Crystal record: MoNi2Al (P4/mmm)

The starting structure is a calculated one from the Alexandria database (agm003169253).

How was it computed?
The geometry is from r2SCAN (500 eV cutoff) under symmetry constraints. Values from the hybrid HSE06 follow a separate relaxation.

Computing times, on virtual CPUs of a shared AMD EPYC server
Method | k-points | One run
r2SCAN | 13×13×5 | 24 s on 1 CPU
r2SCAN+SOC | 13×13×5 | 31 s on 1 CPU
HSE06 | 11×11×4 | 34 s on 2 CPUs
One run is the wall time to compute the 4-atom cell from scratch, at fixed geometry with those k-points, plus any analysis of its bands, orbitals and charges, which differs between methods.

The properties listed below are for a state with no moment on Ni. The plasma energy is the unscreened one, from the bands' slopes on the Fermi surface, which was sampled on a fine grid of its own, and not on the k-mesh. It is not the plasmon's energy, which is shifted by transitions between bands. Among metals that have been measured, Drude fits to optical data mostly come within 10% of such values for simple and noble metals. They are up to about 40% lower for transition metals and their compounds, and lower still for strongly correlated ones. The mean over directions is a root mean square. The resistivity is only the part that phonons cause in a perfect, ordered crystal, by the Boltzmann equation with harmonic phonons and no thermal expansion. In tests, half of 74 compounds measured 1.1 to 2 times r2SCAN's value, or 1.2 to 2.1 times PBEsol's, in part from their defects. A quarter measured more, carbides often several times as much, and a few about a third less than was computed. The mean over directions is the inverse of the mean conductivity, and is near a polycrystal's value. HSE06 tends to make a metal's bands too wide and its moments too large, so a GGA is often nearer to measurement.

Where are the atoms?
data_MoNi2Al
_symmetry_space_group_name_H-M 'P4/mmm'
_symmetry_Int_Tables_number 123
_cell_length_a 2.68
_cell_length_b 2.68
_cell_length_c 6.831
_cell_angle_alpha 90
_cell_angle_beta 90
_cell_angle_gamma 90
loop_
_atom_site_label
_atom_site_fract_x
_atom_site_fract_y
_atom_site_fract_z
Al1 0.5 0.5 0.5
Ni1 0 0 0.2725
Mo1 0.5 0.5 0

What does the calculation predict?
Property | r2SCAN | HSE06
Formation energy (eV/atom) | −0.304 | −0.268
Volume per atom (Å³) | 12.27 | 12.15
Resistivity from phonons at 300 K (mean over directions), in μΩ cm | 21.1 | n/a
Drude plasma energy (mean over directions), in eV | 5.77 | n/a

It has no band gap in r2SCAN, and the states at the Fermi level are mainly Ni d and Mo d. It has none in HSE06 either.

What is known of its stability?
At 0 K, r2SCAN finds no imaginary vibration in a supercell of 200 atoms.